Computed properties of TiTa2NbC4 (C2/m)

The starting structure is that of TaC (Fm-3m), with 1/4 of the Ta replaced by Ti and 1/4 of the Ta replaced by Nb in one ordered arrangement.

We optimised the atoms and lattice with plane-wave r2SCAN in VASP, keeping the symmetry. For comparison we relaxed it with PBEsol (GPAW) and the machine-learned potential PET-MAD-S 1.6.

Computing times, on virtual CPUs of a shared server
Method | k-points | One run
r2SCAN (VASP) | 13×13×7 | not given
r2SCAN (GPAW) | 13×13×7 | 9.1 min on 8 CPUs
PBEsol (GPAW) | 13×13×7 | 3.1 min on 8 CPUs
revTPSS (VASP) | 13×13×7 | not given
PET-MAD-S 1.6 | n/a | under 1 s on 1 CPU
One run is the wall time to compute the 8-atom cell from scratch, at fixed geometry with those k-points, plus any analysis of its bands, orbitals and charges, which differs between methods.

The density of states is a broadened average over interpolated bands, and can be 20% or more from the value at the Fermi level itself. The formation energy's elemental references include diamond-cubic C. The k-mesh alone can make changes of about 3% in the density of states, so its trend here is hardly resolved.

Property | r2SCAN | PBEsol | PET-MAD-S 1.6
Formation energy (eV/atom) | −0.838 | −0.761 | −0.836
Volume per atom (Å³) | 10.95 | 10.74 | 10.91
Bulk modulus (GPa) | n/a | n/a | 245
Density of states at E_F (states/eV per atom) | 0.31 | 0.32 | n/a

It has no band gap in r2SCAN, and the states at the Fermi level are mainly Ta d, Ti d and Nb d.

At 0 K, PET-MAD-S 1.6 finds no imaginary vibration in a supercell of 64 atoms.

The crystal is monoclinic (C2/m). Its primitive cell in POSCAR format:
TiTa2NbC4
1.0
5.2047 -1.5715 -0.0002
5.2047 1.5715 -0.0002
-0.9507 0 5.3563
C Ti Nb Ta
4 1 1 2
Direct
0.1242 0.1242 0.378
0.6257 0.6257 0.8716
0.8758 0.8758 0.622
0.3743 0.3743 0.1284
0.5 0.5 0.5
0 0 0
0.7515 0.7515 0.2525
0.2485 0.2485 0.7475